Relaxed structures: K2AuAlI6

Hydrostatic pressure was applied to K2AuAlI6. The atoms and the lattice relaxed at each pressure.

K2AuAlI6 (P4/mmm), unstable to distortion according to a learned potential, relaxed in PBE (GPAW):
{"group": "P4/mmm", "cell": {"a": 5.762, "c": 11.905}, "sites": [["Al", "1a", 0, 0, 0], ["Au", "1b", 0, 0, 0.5], ["I", "2e", 0, 0.5, 0.5], ["I", "2f", 0, 0.5, 0], ["I", "2g", 0, 0, 0.2284], ["K", "2h", 0.5, 0.5, 0.272]]}

K2AuAlI6 (P4/mmm), at 2 GPa, relaxed in PBE (GPAW):
{"group": "P4/mmm", "cell": {"a": 5.632, "c": 11.485}, "sites": [["Al", "1a", 0, 0, 0], ["Au", "1b", 0, 0, 0.5], ["I", "2e", 0, 0.5, 0.5], ["I", "2f", 0, 0.5, 0], ["I", "2g", 0, 0, 0.2343], ["K", "2h", 0.5, 0.5, 0.2658]]}

K2AuAlI6 (P4/mmm), at 4 GPa, relaxed in PBE (GPAW):
{"group": "P4/mmm", "cell": {"a": 5.537, "c": 11.238}, "sites": [["Al", "1a", 0, 0, 0], ["Au", "1b", 0, 0, 0.5], ["I", "2e", 0, 0.5, 0.5], ["I", "2f", 0, 0.5, 0], ["I", "2g", 0, 0, 0.2365], ["K", "2h", 0.5, 0.5, 0.2631]]}

K2AuAlI6 (P4/mmm), at 6 GPa, relaxed in PBE (GPAW):
{"group": "P4/mmm", "cell": {"a": 5.46, "c": 11.052}, "sites": [["Al", "1a", 0, 0, 0], ["Au", "1b", 0, 0, 0.5], ["I", "2e", 0, 0.5, 0.5], ["I", "2f", 0, 0.5, 0], ["I", "2g", 0, 0, 0.2376], ["K", "2h", 0.5, 0.5, 0.2615]]}
